Relaxed structures: Ge3Si2C

In Ge3Si2C, one Ge atom in 12 (next to 3 Ge and 1 Si) was replaced by Al, As or Bi. All runs used one cell of 24 atoms, in which the atoms and the lattice relaxed.

Al substituting for Ge (next to 3 Ge and 1 Si) in Ge3Si2C (P3m1), 1 in 12, relaxed in PBEsol (GPAW):
{"group": "P3m1", "cell": {"a": 7.359, "c": 9.336}, "sites": [["Al", "1a", 0, 0, 0.8238], ["C", "1b", "1/3", "2/3", 0.1587], ["C", "3d", 0.3357, 0.1678, 0.1674], ["Ge", "1b", "1/3", "2/3", 0.9448], ["Ge", "1c", "2/3", "1/3", 0.2307], ["Ge", "3d", 0.169, 0.338, 0.2282], ["Ge", "3d", 0.3241, 0.162, 0.9549], ["Ge", "3d", 0.5029, 0.0058, 0.8408], ["Si", "1a", 0, 0, 0.5667], ["Si", "1c", "2/3", "1/3", 0.4898], ["Si", "3d", 0.1693, 0.3385, 0.4869], ["Si", "3d", 0.5005, 0.0009, 0.5837]]}

As substituting for Ge (next to 3 Ge and 1 Si) in Ge3Si2C (P3m1), 1 in 12, relaxed in PBEsol (GPAW):
{"group": "P3m1", "cell": {"a": 7.45, "c": 9.163}, "sites": [["As", "1a", 0, 0, 0.843], ["C", "1b", "1/3", "2/3", 0.1694], ["C", "3d", 0.3274, 0.1637, 0.1658], ["Ge", "1b", "1/3", "2/3", 0.9523], ["Ge", "1c", "2/3", "1/3", 0.2223], ["Ge", "3d", 0.0055, 0.5028, 0.839], ["Ge", "3d", 0.1647, 0.3293, 0.2261], ["Ge", "3d", 0.3423, 0.1712, 0.9493], ["Si", "1a", 0, 0, 0.5796], ["Si", "1c", "2/3", "1/3", 0.487], ["Si", "3d", 0.1666, 0.3331, 0.4899], ["Si", "3d", 0.5003, 0.0007, 0.5786]]}

Bi substituting for Ge (next to 3 Ge and 1 Si) in Ge3Si2C (P3m1), 1 in 12, relaxed in PBEsol (GPAW):
{"group": "P3m1", "cell": {"a": 7.496, "c": 9.318}, "sites": [["Bi", "1a", 0, 0, 0.8263], ["C", "1b", "1/3", "2/3", 0.1622], ["C", "3d", 0.3356, 0.1678, 0.1714], ["Ge", "1b", "1/3", "2/3", 0.949], ["Ge", "1c", "2/3", "1/3", 0.231], ["Ge", "3d", 0.0026, 0.5013, 0.8419], ["Ge", "3d", 0.1693, 0.3387, 0.2252], ["Ge", "3d", 0.3553, 0.1777, 0.9587], ["Si", "1a", 0, 0, 0.5431], ["Si", "1c", "2/3", "1/3", 0.4913], ["Si", "3d", 0.172, 0.344, 0.4855], ["Si", "3d", 0.5011, 0.0021, 0.5829]]}

Bi substituting for Ge (next to 3 Ge and 1 Si) in Ge3Si2C (P3m1), 1 in 12, relaxed in r2SCAN (VASP):
{"group": "P3m1", "cell": {"a": 7.541, "c": 9.284}, "sites": [["Bi", "1a", 0, 0, 0.8297], ["C", "1b", "1/3", "2/3", 0.1614], ["C", "3d", 0.3371, 0.1685, 0.1703], ["Ge", "1b", "1/3", "2/3", 0.9467], ["Ge", "1c", "2/3", "1/3", 0.2327], ["Ge", "3d", 0.0023, 0.5012, 0.8424], ["Ge", "3d", 0.1697, 0.3395, 0.2257], ["Ge", "3d", 0.3562, 0.1781, 0.9565], ["Si", "1a", 0, 0, 0.5448], ["Si", "1c", "2/3", "1/3", 0.4934], ["Si", "3d", 0.1713, 0.3426, 0.4867], ["Si", "3d", 0.5008, 0.0016, 0.5822]]}
